Relaxed structures: W2MoSi6

Films of W2MoSi6 with (100) faces were cut to different thicknesses. Each has the bulk's composition, and bare surfaces. Indices refer to the conventional cell of the ordered crystal (Fmmm). On the tetragonal axes of the simpler crystal in which Mo and W aren't told apart, (100) is of the type {110}. The in-plane lattice was held at the bulk's, and all atoms relaxed.

The (100) surface of W2MoSi6 (Fmmm), 4.5 Å film, relaxed in r2SCAN (VASP):
18
Lattice="7.8495 0.015 0 -3.8968 6.7667 0 0 0 15.2633" pbc="T T F"
Si 4.668 1.104 6.287
Si 0.654 3.299 6.287
Si 3.298 3.483 6.287
Si -0.715 5.677 6.287
Mo -1.948 3.383 6.473
Si -0.611 1.06 6.56
Si -3.286 5.706 6.56
W 2.029 1.169 6.823
W 1.923 5.613 6.823
W 3.872 2.23 8.441
W 0.081 4.552 8.441
Si -1.338 2.323 8.703
Si -2.559 4.444 8.703
Mo 0 0 8.79
Si 5.247 0.1 8.976
Si 1.233 2.294 8.976
Si 2.72 4.488 8.976
Si -1.294 6.682 8.976

The (100) surface of W2MoSi6 (Fmmm), 4.5 Å film, relaxed in PBEsol (Quantum ESPRESSO):
18
Lattice="7.8283 -0.0005 0 -3.8997 6.7716 0 0 0 15.2633" pbc="T T F"
Si 4.657 1.091 6.292
Si 0.648 3.291 6.292
Si 3.28 3.48 6.292
Si -0.728 5.681 6.292
Mo -1.95 3.386 6.483
Si -0.614 1.066 6.559
Si -3.286 5.706 6.559
W 2.017 1.162 6.829
W 1.911 5.609 6.829
W 3.861 2.224 8.434
W 0.067 4.547 8.434
Si -1.336 2.32 8.704
Si -2.564 4.452 8.704
Mo 0 0 8.78
Si 5.23 0.095 8.971
Si 1.222 2.295 8.971
Si 2.707 4.476 8.971
Si -1.302 6.676 8.971

The (100) surface of W2MoSi6 (Fmmm), 6.8 Å film, relaxed in r2SCAN (VASP):
27
Lattice="7.8495 0.015 0 -3.8968 6.7667 0 0 0 17.5266" pbc="T T F"
Si -0.629 1.091 6.479
Si 4.56 1.157 6.471
Si 0.663 3.419 6.471
Si 3.29 3.363 6.471
Si -0.607 5.624 6.471
Si -3.268 5.675 6.479
W 1.967 1.133 6.605
Mo -1.948 3.383 6.589
W 1.985 5.649 6.605
Mo 0 0 8.763
Si 2.607 0.015 8.763
Si 1.321 2.247 8.763
Si -1.309 2.273 8.763
W 3.936 2.267 8.763
Si -2.588 4.494 8.763
W 0.017 4.515 8.763
Si 2.631 4.535 8.763
Si 1.346 6.767 8.763
W 1.967 1.133 10.922
Mo -1.948 3.383 10.937
W 1.985 5.649 10.922
Si -0.629 1.091 11.047
Si -3.268 5.675 11.047
Si 4.56 1.157 11.056
Si 0.663 3.419 11.056
Si 3.29 3.363 11.056
Si -0.607 5.624 11.056

The (100) surface of W2MoSi6 (Fmmm), 6.8 Å film, relaxed in PBEsol (Quantum ESPRESSO):
27
Lattice="7.8283 -0.0005 0 -3.8997 6.7716 0 0 0 17.5266" pbc="T T F"
Si -0.634 1.1 6.487
Si 4.553 1.145 6.475
Si 0.653 3.408 6.475
Si 3.276 3.363 6.475
Si -0.625 5.626 6.475
Si -3.266 5.671 6.487
W 1.962 1.13 6.615
Mo -1.95 3.386 6.609
W 1.966 5.641 6.615
Mo 0 0 8.763
Si 2.601 0.006 8.763
Si 1.31 2.246 8.763
Si -1.307 2.269 8.763
W 3.921 2.258 8.763
Si -2.593 4.503 8.763
W 0.008 4.513 8.763
Si 2.618 4.525 8.763
Si 1.328 6.765 8.763
W 1.962 1.13 10.911
Mo -1.95 3.386 10.918
W 1.966 5.641 10.911
Si -0.634 1.1 11.04
Si -3.266 5.671 11.04
Si 4.553 1.145 11.052
Si 0.653 3.408 11.052
Si 3.276 3.363 11.052
Si -0.625 5.626 11.052

The (100) surface of W2MoSi6 (Fmmm), 9.1 Å film, relaxed in r2SCAN (VASP):
36
Lattice="7.8495 0.015 0 -3.8968 6.7667 0 0 0 19.7899" pbc="T T F"
Si -0.621 1.078 6.468
Si 4.553 1.173 6.46
Si 3.3 3.349 6.46
Si 0.653 3.432 6.46
Si -0.601 5.609 6.46
Si -3.276 5.688 6.468
W 1.967 1.133 6.611
Mo -1.948 3.383 6.593
W 1.985 5.649 6.611
Si 2.61 0.008 8.748
Si -1.303 2.263 8.738
Si 1.317 2.253 8.748
Si -2.594 4.504 8.738
Si 2.636 4.529 8.748
Si 1.343 6.773 8.748
Mo 0 0 8.784
W 3.936 2.267 8.773
W 0.016 4.515 8.773
W 1.965 1.131 11.017
Si 4.584 1.146 11.042
Mo -1.948 3.383 11.005
Si 0.661 3.392 11.042
Si 3.292 3.39 11.042
Si -0.631 5.636 11.042
W 1.988 5.65 11.017
Si -0.645 1.121 11.052
Si -3.251 5.646 11.052
Mo 0 0 13.196
W 3.934 2.265 13.179
W 0.019 4.516 13.179
Si 2.601 0.049 13.33
Si 1.348 2.225 13.33
Si -1.327 2.305 13.321
Si -2.569 4.462 13.321
Si 2.605 4.557 13.33
Si 1.352 6.733 13.33

The (100) surface of W2MoSi6 (Fmmm), 9.1 Å film, relaxed in PBEsol (Quantum ESPRESSO):
36
Lattice="7.8283 -0.0005 0 -3.8997 6.7716 0 0 0 19.7899" pbc="T T F"
Si -0.626 1.087 6.478
Si 4.546 1.159 6.466
Si 0.644 3.421 6.466
Si 3.284 3.35 6.466
Si -0.618 5.612 6.466
Si -3.274 5.684 6.478
W 1.961 1.129 6.621
Mo -1.95 3.386 6.611
W 1.968 5.642 6.621
Si -1.302 2.261 8.745
Si -2.597 4.51 8.745
Mo 0 0 8.789
Si 2.603 0.001 8.752
Si 1.307 2.25 8.752
W 3.922 2.258 8.778
W 0.007 4.513 8.778
Si 2.621 4.521 8.752
Si 1.326 6.77 8.752
Si -0.647 1.124 11.045
W 1.957 1.127 11.012
Si 4.571 1.135 11.037
Mo -1.95 3.386 11.001
Si 0.653 3.387 11.037
Si 3.276 3.384 11.037
Si -3.252 5.647 11.045
Si -0.642 5.636 11.037
W 1.972 5.644 11.012
Mo 0 0 13.178
W 3.918 2.256 13.169
W 0.011 4.515 13.169
Si 2.594 0.035 13.324
Si 1.332 2.226 13.324
Si -1.324 2.299 13.312
Si -2.576 4.473 13.312
Si 2.597 4.545 13.324
Si 1.335 6.736 13.324
